Relaxed structures: MgSc3Ru2

In MgSc3Ru2, a fraction x of the Sc atoms was replaced by Zr. Every composition used one cell of 12 atoms with 6 of these sites, and the atoms and the lattice relaxed.

MgSc3Ru2 (P4/mmm), relaxed in r2SCAN (VASP):
{"group": "P4/mmm", "cell": {"a": 3.247, "c": 10.771}, "sites": [["Mg", "1d", 0.5, 0.5, 0.5], ["Ru", "2h", 0.5, 0.5, 0.1527], ["Sc", "1a", 0, 0, 0], ["Sc", "2g", 0, 0, 0.2861]]}

Mg2ZrSc5Ru4 (I4/mmm), relaxed in PBEsol (Quantum ESPRESSO):
{"group": "I4/mmm", "cell": {"a": 4.534, "c": 21.6}, "sites": [["Mg", "4d", 0, 0.5, 0.25], ["Ru", "8g", 0, 0.5, 0.0754], ["Sc", "2b", 0, 0, 0.5], ["Sc", "4e", 0, 0, 0.1447], ["Sc", "4e", 0, 0, 0.3566], ["Zr", "2a", 0, 0, 0]]}

MgZr2ScRu2 (I4mm), relaxed in PBEsol (Quantum ESPRESSO):
{"group": "I4mm", "cell": {"a": 4.579, "c": 20.943}, "sites": [["Mg", "4b", 0, 0.5, 0.2497], ["Ru", "4b", 0, 0.5, 0.079], ["Ru", "4b", 0, 0.5, 0.4216], ["Sc", "2a", 0, 0, 0.1509], ["Sc", "2a", 0, 0, 0.5002], ["Zr", "2a", 0, 0, 0.001], ["Zr", "2a", 0, 0, 0.3491], ["Zr", "2a", 0, 0, 0.6496], ["Zr", "2a", 0, 0, 0.8484]]}

Mg2Zr5ScRu4 (I4/mmm), relaxed in PBEsol (Quantum ESPRESSO):
{"group": "I4/mmm", "cell": {"a": 4.612, "c": 20.443}, "sites": [["Mg", "4d", 0, 0.5, 0.25], ["Ru", "8g", 0, 0.5, 0.08], ["Sc", "2a", 0, 0, 0], ["Zr", "2b", 0, 0, 0.5], ["Zr", "4e", 0, 0, 0.1543], ["Zr", "4e", 0, 0, 0.3455]]}

MgZr3Ru2 (P4/mmm), relaxed in r2SCAN (VASP):
{"group": "P4/mmm", "cell": {"a": 3.3, "c": 10.275}, "sites": [["Mg", "1d", 0.5, 0.5, 0.5], ["Ru", "2h", 0.5, 0.5, 0.1591], ["Zr", "1a", 0, 0, 0], ["Zr", "2g", 0, 0, 0.3128]]}

MgZr3Ru2 (P4/mmm), relaxed in PBEsol (Quantum ESPRESSO):
{"group": "P4/mmm", "cell": {"a": 3.266, "c": 10.22}, "sites": [["Mg", "1d", 0.5, 0.5, 0.5], ["Ru", "2h", 0.5, 0.5, 0.1584], ["Zr", "1a", 0, 0, 0], ["Zr", "2g", 0, 0, 0.3111]]}
